Relaxed structures: B7N6P

Biaxial strain was applied to B7N6P in the (001) plane. Positive strain is tensile. Indices refer to the conventional cell of the ordered crystal (I-4m2). The atoms and the rest of the lattice relaxed, so that the only stress is the imposed one.

B7N6P (I-4m2), +0.75% biaxial strain in the (001) plane, relaxed in PBEsol (Quantum ESPRESSO):
{"group": "I-4m2", "cell": {"a": 2.656, "c": 26.271}, "sites": [["B", "2b", 0, 0, 0.5], ["B", "4e", 0, 0, 0.0673], ["B", "4e", 0, 0, 0.2012], ["B", "4e", 0, 0, 0.3654], ["N", "4f", 0, 0.5, 0.101], ["N", "4f", 0, 0.5, 0.5337], ["N", "4f", 0, 0.5, 0.6681], ["P", "2c", 0, 0.5, 0.25]]}

B7N6P (I-4m2), +1.5% biaxial strain in the (001) plane, relaxed in PBEsol (Quantum ESPRESSO):
{"group": "I-4m2", "cell": {"a": 2.676, "c": 26.166}, "sites": [["B", "2b", 0, 0, 0.5], ["B", "4e", 0, 0, 0.0673], ["B", "4e", 0, 0, 0.2012], ["B", "4e", 0, 0, 0.3653], ["N", "4f", 0, 0.5, 0.101], ["N", "4f", 0, 0.5, 0.5337], ["N", "4f", 0, 0.5, 0.6681], ["P", "2c", 0, 0.5, 0.25]]}

B7N6P (I-4m2), +2.25% biaxial strain in the (001) plane, relaxed in PBEsol (Quantum ESPRESSO):
{"group": "I-4m2", "cell": {"a": 2.696, "c": 26.069}, "sites": [["B", "2b", 0, 0, 0.5], ["B", "4e", 0, 0, 0.0673], ["B", "4e", 0, 0, 0.2013], ["B", "4e", 0, 0, 0.3653], ["N", "4f", 0, 0.5, 0.101], ["N", "4f", 0, 0.5, 0.5337], ["N", "4f", 0, 0.5, 0.6681], ["P", "2c", 0, 0.5, 0.25]]}

B7N6P (I-4m2), +2.25% biaxial strain in the (001) plane, other dimensions held, relaxed in PBEsol (Quantum ESPRESSO):
{"group": "I-4m2", "cell": {"a": 2.696, "c": 26.407}, "sites": [["B", "2b", 0, 0, 0.5], ["B", "4e", 0, 0, 0.0674], ["B", "4e", 0, 0, 0.2014], ["B", "4e", 0, 0, 0.3653], ["N", "4f", 0, 0.5, 0.1011], ["N", "4f", 0, 0.5, 0.5337], ["N", "4f", 0, 0.5, 0.6682], ["P", "2c", 0, 0.5, 0.25]]}
